Relaxed structures: Ge2Si

In Ge2Si, every Si atom was replaced by C or Sn. Each began in the structure of Ge2Si, and the atoms and the lattice relaxed within its symmetry.

Ge2Sn (I-4m2), relaxed in LDA (SIESTA):
{"group": "I-4m2", "cell": {"a": 4.21, "c": 17.901}, "sites": [["Ge", "2b", 0, 0, 0.5], ["Ge", "2d", 0, 0.5, 0.75], ["Ge", "4e", 0, 0, 0.174], ["Sn", "4f", 0, 0.5, 0.0868]]}
